Relaxed structures: Ir3Al4

In Ir3Al4, a fraction x of the Ir atoms was replaced by Rh. Every composition used one cell of 14 atoms with 6 of these sites, and the atoms and the lattice relaxed.

Ir3Al4 (C2/m), relaxed in r2SCAN (VASP):
{"group": "C2/m", "cell": {"a": 7.297, "b": 4.213, "c": 7.173, "beta": 109.88}, "sites": [["Al", "4i", 0.1164, 0.5, 0.8494], ["Al", "4i", 0.1298, 0, 0.3888], ["Ir", "2a", 0, 0, 0], ["Ir", "4i", 0.2474, 0.5, 0.242]]}

Ir3Al4 (C2/m), relaxed in PBEsol (GPAW):
{"group": "C2/m", "cell": {"a": 7.298, "b": 4.214, "c": 7.16, "beta": 109.92}, "sites": [["Al", "4i", 0.116, 0.5, 0.8478], ["Al", "4i", 0.13, 0, 0.3893], ["Ir", "2a", 0, 0, 0], ["Ir", "4i", 0.2468, 0.5, 0.2402]]}

Ir3Al4 (C2/m), relaxed in BEEF-vdW (VASP):
{"group": "C2/m", "cell": {"a": 7.357, "b": 4.248, "c": 7.236, "beta": 109.86}, "sites": [["Al", "4i", 0.1162, 0.5, 0.8486], ["Al", "4i", 0.13, 0, 0.3892], ["Ir", "2a", 0, 0, 0], ["Ir", "4i", 0.2475, 0.5, 0.2421]]}

Ir2RhAl4 (P2/m), relaxed in PBEsol (GPAW):
{"group": "P2/m", "cell": {"a": 7.154, "b": 4.206, "c": 7.291, "beta": 109.87}, "sites": [["Al", "2m", 0.1489, 0, 0.3839], ["Al", "2m", 0.3884, 0, 0.1318], ["Al", "2n", 0.149, 0.5, 0.8818], ["Al", "2n", 0.3882, 0.5, 0.6265], ["Ir", "1a", 0, 0, 0], ["Ir", "1f", 0, 0.5, 0.5], ["Ir", "2n", 0.2418, 0.5, 0.2465], ["Rh", "2m", 0.2406, 0, 0.7475]]}

Ir2RhAl4 (P2/m), relaxed in BEEF-vdW (VASP):
{"group": "P2/m", "cell": {"a": 7.23, "b": 4.24, "c": 7.351, "beta": 109.82}, "sites": [["Al", "2m", 0.1479, 0, 0.3833], ["Al", "2m", 0.3878, 0, 0.1318], ["Al", "2n", 0.1473, 0.5, 0.8814], ["Al", "2n", 0.3879, 0.5, 0.626], ["Ir", "1a", 0, 0, 0], ["Ir", "1f", 0, 0.5, 0.5], ["Ir", "2n", 0.2441, 0.5, 0.2472], ["Rh", "2m", 0.2423, 0, 0.7481]]}

Ir3Rh3Al8 (Pm), relaxed in PBEsol (GPAW):
{"group": "Pm", "cell": {"a": 7.151, "b": 4.203, "c": 7.284, "beta": 109.87}, "sites": [["Al", "1a", 0.1484, 0, 0.3839], ["Al", "1a", 0.3881, 0, 0.1315], ["Al", "1a", 0.612, 0, 0.8704], ["Al", "1a", 0.8534, 0, 0.6179], ["Al", "1b", 0.1471, 0.5, 0.8812], ["Al", "1b", 0.3879, 0.5, 0.6273], ["Al", "1b", 0.6121, 0.5, 0.371], ["Al", "1b", 0.852, 0.5, 0.1172], ["Ir", "1a", 0.9986, 0, 0.9992], ["Ir", "1b", 0.2423, 0.5, 0.247], ["Ir", "1b", 0.9989, 0.5, 0.4999], ["Rh", "1a", 0.2414, 0, 0.7476], ["Rh", "1a", 0.7592, 0, 0.2528], ["Rh", "1b", 0.7586, 0.5, 0.7531]]}

Ir3Rh3Al8 (Pm), relaxed in BEEF-vdW (VASP):
{"group": "Pm", "cell": {"a": 7.228, "b": 4.238, "c": 7.344, "beta": 109.83}, "sites": [["Al", "1a", 0.1473, 0, 0.3832], ["Al", "1a", 0.3875, 0, 0.1315], ["Al", "1a", 0.6125, 0, 0.8704], ["Al", "1a", 0.8546, 0, 0.6182], ["Al", "1b", 0.1457, 0.5, 0.881], ["Al", "1b", 0.3873, 0.5, 0.627], ["Al", "1b", 0.6125, 0.5, 0.3711], ["Al", "1b", 0.8537, 0.5, 0.1178], ["Ir", "1a", 0.9982, 0, 0.9989], ["Ir", "1b", 0.2446, 0.5, 0.2478], ["Ir", "1b", 0.9987, 0.5, 0.5], ["Rh", "1a", 0.2432, 0, 0.7483], ["Rh", "1a", 0.7575, 0, 0.252], ["Rh", "1b", 0.7568, 0.5, 0.7525]]}

IrRh5Al8 (P2/m), relaxed in PBEsol (GPAW):
{"group": "P2/m", "cell": {"a": 7.15, "b": 4.196, "c": 7.271, "beta": 109.82}, "sites": [["Al", "2m", 0.1455, 0, 0.3815], ["Al", "2m", 0.3872, 0, 0.1282], ["Al", "2n", 0.1465, 0.5, 0.8824], ["Al", "2n", 0.3878, 0.5, 0.6301], ["Ir", "1f", 0, 0.5, 0.5], ["Rh", "1a", 0, 0, 0], ["Rh", "2m", 0.2415, 0, 0.7472], ["Rh", "2n", 0.2416, 0.5, 0.2472]]}

IrRh5Al8 (P2/m), relaxed in BEEF-vdW (VASP):
{"group": "P2/m", "cell": {"a": 7.226, "b": 4.231, "c": 7.33, "beta": 109.77}, "sites": [["Al", "2m", 0.1441, 0, 0.3812], ["Al", "2m", 0.3868, 0, 0.1281], ["Al", "2n", 0.1453, 0.5, 0.8819], ["Al", "2n", 0.3873, 0.5, 0.63], ["Ir", "1f", 0, 0.5, 0.5], ["Rh", "1a", 0, 0, 0], ["Rh", "2m", 0.2432, 0, 0.7479], ["Rh", "2n", 0.2432, 0.5, 0.2477]]}

Rh3Al4 (C2/m), relaxed in r2SCAN (VASP):
{"group": "C2/m", "cell": {"a": 7.255, "b": 4.186, "c": 7.15, "beta": 109.76}, "sites": [["Al", "4i", 0.1186, 0.5, 0.8555], ["Al", "4i", 0.1288, 0, 0.3868], ["Rh", "2a", 0, 0, 0], ["Rh", "4i", 0.2473, 0.5, 0.2422]]}

Rh3Al4 (C2/m), relaxed in PBEsol (GPAW):
{"group": "C2/m", "cell": {"a": 7.262, "b": 4.192, "c": 7.154, "beta": 109.77}, "sites": [["Al", "4i", 0.1183, 0.5, 0.8544], ["Al", "4i", 0.129, 0, 0.3874], ["Rh", "2a", 0, 0, 0], ["Rh", "4i", 0.2471, 0.5, 0.2415]]}

Rh3Al4 (C2/m), relaxed in BEEF-vdW (VASP):
{"group": "C2/m", "cell": {"a": 7.321, "b": 4.226, "c": 7.231, "beta": 109.71}, "sites": [["Al", "4i", 0.1186, 0.5, 0.8555], ["Al", "4i", 0.129, 0, 0.387], ["Rh", "2a", 0, 0, 0], ["Rh", "4i", 0.2476, 0.5, 0.2429]]}
